Trigonal MgPbHfTiO6 from first principles

This crystal was modelled from Pb2HfTiO6 (R3m; itself made from Pb2ZrTiO6 by substitution) by replacing 50% of the Pb by Mg in an ordered pattern.

The geometry is from PBE (VASP, 520 eV cutoff) under symmetry constraints. Single-point runs followed with the hybrid HSE06 (VASP). Values from the machine-learned potential MACE-MPA-0 follow a separate relaxation.

Computing times, on virtual CPUs of a shared server
Method | k-points | One run
PBE (VASP) | 6×6×6 | 3.2 min on 1 CPU
mBJ (VASP) | 6×6×6 | 14 min on 1 CPU
HSE06 (VASP) | 3×3×3 | 7.5 min on 2 CPUs
MACE-MPA-0 | n/a | under 1 s on 1 CPU
One run is the wall time to compute the 10-atom cell from scratch, at fixed geometry with those k-points, plus any analysis of its bands, orbitals and charges, which differs between methods.

A machine-learned potential finds that this structure, once disturbed, distorts and gains at least 107 meV per atom. Spin-orbit coupling is left out of the properties listed below, though the crystal holds Pb.

The crystal is trigonal (R3m). Its primitive cell in POSCAR format:
MgPbHfTiO6
1.0
2.8252 1.6311 4.8272
-2.8252 1.6311 4.8272
0 -3.2622 4.8272
O Ti Hf Mg Pb
6 1 1 1 1
Direct
0.7426 0.2281 0.7426
0.2559 0.7289 0.2559
0.7426 0.7426 0.2281
0.2559 0.2559 0.7289
0.2281 0.7426 0.7426
0.7289 0.2559 0.2559
0.5074 0.5074 0.5074
0.013 0.013 0.013
0.8146 0.8146 0.8146
0.2789 0.2789 0.2789

Hf has 6 O at 1.98 to 2.23 Å; Mg has 3 O at 2.05 Å; Ti has 6 O at 1.92 to 2.06 Å.

Property | Method and value
Band gap (eV) | PBE gives 2.70, HSE06 gives 4.14
Formation energy (eV/atom) | PBE gives −2.591, MACE-MPA-0 gives −2.745
Volume per atom (Å³) | PBE gives 13.35, MACE-MPA-0 gives 13.36
Mean electronic permittivity | PBE gives 5.58

In PBE the gap is direct; the valence edge is mainly O p; the conduction edge is mainly Mg s and Ti d.

At 0 K, PBE finds it unstable, with imaginary vibration at the zone centre (down to 192i cm⁻¹).